Relaxed structures: Pd23SiIn8

A second Si atom was put on Pd sites at different distances from the first, in Si-doped Pd3In. All runs used one cell of 32 atoms, in which the atoms and the lattice relaxed.

Pd23SiIn8 (I-4m2), relaxed in r2SCAN:
{"group": "I-4m2", "cell": {"a": 8.176, "c": 15.343}, "sites": [["In", "8i", 0, 0.2343, 0.6201], ["In", "8i", 0, 0.2453, 0.1252], ["Pd", "2a", 0, 0, 0], ["Pd", "2b", 0, 0, 0.5], ["Pd", "2c", 0, 0.5, 0.25], ["Pd", "4e", 0, 0, 0.2454], ["Pd", "4f", 0, 0.5, 0.0052], ["Pd", "8g", 0.2454, 0.2454, 0], ["Pd", "8h", 0.2477, 0.2523, 0.75], ["Pd", "8i", 0, 0.2517, 0.3736], ["Pd", "8i", 0, 0.2875, 0.8669], ["Si", "2d", 0, 0.5, 0.75]]}

Pd23SiIn8 (I-4m2), relaxed in PBEsol:
{"group": "I-4m2", "cell": {"a": 8.092, "c": 15.309}, "sites": [["In", "8i", 0, 0.2355, 0.6201], ["In", "8i", 0, 0.2449, 0.1256], ["Pd", "2a", 0, 0, 0], ["Pd", "2b", 0, 0, 0.5], ["Pd", "2c", 0, 0.5, 0.25], ["Pd", "4e", 0, 0, 0.2464], ["Pd", "4f", 0, 0.5, 0.0047], ["Pd", "8g", 0.2459, 0.2459, 0], ["Pd", "8h", 0.2461, 0.2539, 0.75], ["Pd", "8i", 0, 0.2525, 0.3735], ["Pd", "8i", 0, 0.2822, 0.8689], ["Si", "2d", 0, 0.5, 0.75]]}

Pd11SiIn4 (Cm), close pair, relaxed in r2SCAN:
{"group": "Cm", "cell": {"a": 17.593, "b": 7.992, "c": 8.28, "beta": 117.94}, "sites": [["In", "2a", 0.2396, 0.5, 0.2242], ["In", "2a", 0.2421, 0.5, 0.7577], ["In", "2a", 0.2502, 0, 0.2569], ["In", "2a", 0.2579, 0, 0.7564], ["In", "4b", 0.0048, 0.2678, 0.7411], ["In", "4b", 0.4957, 0.2452, 0.2582], ["Pd", "2a", 0.1196, 0, 0.3683], ["Pd", "2a", 0.1202, 0, 0.8845], ["Pd", "2a", 0.1203, 0.5, 0.368], ["Pd", "2a", 0.1243, 0.5, 0.8765], ["Pd", "2a", 0.3707, 0, 0.6237], ["Pd", "2a", 0.3727, 0, 0.1241], ["Pd", "2a", 0.3779, 0.5, 0.1369], ["Pd", "2a", 0.4905, 0, 0.9922], ["Pd", "2a", 0.4928, 0.5, 0.5208], ["Pd", "2a", 0.4981, 0, 0.4945], ["Pd", "4b", 0.1169, 0.2439, 0.1229], ["Pd", "4b", 0.127, 0.239, 0.6229], ["Pd", "4b", 0.2506, 0.2455, 0.9953], ["Pd", "4b", 0.2547, 0.2766, 0.5118], ["Pd", "4b", 0.3694, 0.2564, 0.3762], ["Pd", "4b", 0.3961, 0.3171, 0.8689], ["Si", "2a", 0.0247, 0, 0.0315], ["Si", "2a", 0.3678, 0.5, 0.5889]]}

Pd11SiIn4 (Cm), close pair, relaxed in PBEsol:
{"group": "Cm", "cell": {"a": 17.484, "b": 7.922, "c": 8.207, "beta": 117.82}, "sites": [["In", "2a", 0.24, 0.5, 0.2248], ["In", "2a", 0.2421, 0.5, 0.7566], ["In", "2a", 0.25, 0, 0.2565], ["In", "2a", 0.2583, 0, 0.7564], ["In", "4b", 0.0046, 0.2666, 0.742], ["In", "4b", 0.4961, 0.2451, 0.2584], ["Pd", "2a", 0.1198, 0, 0.3689], ["Pd", "2a", 0.1207, 0, 0.8834], ["Pd", "2a", 0.121, 0.5, 0.369], ["Pd", "2a", 0.1242, 0.5, 0.8763], ["Pd", "2a", 0.3716, 0, 0.6241], ["Pd", "2a", 0.373, 0, 0.1244], ["Pd", "2a", 0.3783, 0.5, 0.137], ["Pd", "2a", 0.4914, 0, 0.9935], ["Pd", "2a", 0.4937, 0.5, 0.5195], ["Pd", "2a", 0.4985, 0, 0.4952], ["Pd", "4b", 0.1174, 0.2442, 0.1229], ["Pd", "4b", 0.127, 0.2392, 0.6236], ["Pd", "4b", 0.2508, 0.2458, 0.9959], ["Pd", "4b", 0.2538, 0.2733, 0.5098], ["Pd", "4b", 0.3699, 0.2559, 0.3765], ["Pd", "4b", 0.3936, 0.3126, 0.8687], ["Si", "2a", 0.0229, 0, 0.0288], ["Si", "2a", 0.368, 0.5, 0.5902]]}

Pd11SiIn4 (Immm), middle pair, relaxed in r2SCAN:
{"group": "Immm", "cell": {"a": 7.856, "b": 8.033, "c": 16.215}, "sites": [["In", "4e", 0.2149, 0.5, 0.5], ["In", "4f", 0.232, 0.5, 0], ["In", "8l", 0, 0.2724, 0.257], ["Pd", "4g", 0, 0.1871, 0], ["Pd", "4h", 0, 0.2367, 0.5], ["Pd", "4i", 0, 0, 0.3803], ["Pd", "4j", 0, 0.5, 0.1263], ["Pd", "4j", 0, 0.5, 0.3732], ["Pd", "8m", 0.213, 0, 0.2466], ["Pd", "16o", 0.2345, 0.2427, 0.1253], ["Si", "4i", 0, 0, 0.1282]]}

Pd11SiIn4 (Immm), middle pair, relaxed in PBEsol:
{"group": "Immm", "cell": {"a": 7.815, "b": 7.951, "c": 16.116}, "sites": [["In", "4e", 0.2158, 0.5, 0.5], ["In", "4f", 0.2322, 0.5, 0], ["In", "8l", 0, 0.2717, 0.2568], ["Pd", "4g", 0, 0.1905, 0], ["Pd", "4h", 0, 0.2358, 0.5], ["Pd", "4i", 0, 0, 0.3795], ["Pd", "4j", 0, 0.5, 0.1262], ["Pd", "4j", 0, 0.5, 0.3735], ["Pd", "8m", 0.216, 0, 0.2473], ["Pd", "16o", 0.2354, 0.243, 0.1252], ["Si", "4i", 0, 0, 0.1283]]}

Pd11SiIn4 (C2), far pair, relaxed in r2SCAN:
{"group": "C2", "cell": {"a": 9.988, "b": 11.079, "c": 5.026, "beta": 112.87}, "sites": [["In", "2a", 0, 0.2436, 0], ["In", "2a", 0, 0.7377, 0], ["In", "4c", 0.2345, 0.5087, 0.5166], ["Pd", "2a", 0, 0.493, 0], ["Pd", "2a", 0, 0.9852, 0], ["Pd", "2b", 0, 0.102, 0.5], ["Pd", "2b", 0, 0.3719, 0.5], ["Pd", "2b", 0, 0.6528, 0.5], ["Pd", "4c", 0.2308, 0.8748, 0.9349], ["Pd", "4c", 0.2454, 0.125, 0.9992], ["Pd", "4c", 0.2474, 0.2579, 0.5292], ["Si", "2b", 0, 0.881, 0.5]]}

Pd11SiIn4 (C2), far pair, relaxed in PBEsol:
{"group": "C2", "cell": {"a": 9.895, "b": 11.023, "c": 4.975, "beta": 112.51}, "sites": [["In", "2a", 0, 0.2437, 0], ["In", "2a", 0, 0.7378, 0], ["In", "4c", 0.2354, 0.5088, 0.515], ["Pd", "2a", 0, 0.4932, 0], ["Pd", "2a", 0, 0.9856, 0], ["Pd", "2b", 0, 0.1039, 0.5], ["Pd", "2b", 0, 0.3718, 0.5], ["Pd", "2b", 0, 0.6498, 0.5], ["Pd", "4c", 0.2332, 0.8748, 0.9422], ["Pd", "4c", 0.2457, 0.1249, 0.9983], ["Pd", "4c", 0.2482, 0.2585, 0.5273], ["Si", "2b", 0, 0.8802, 0.5]]}
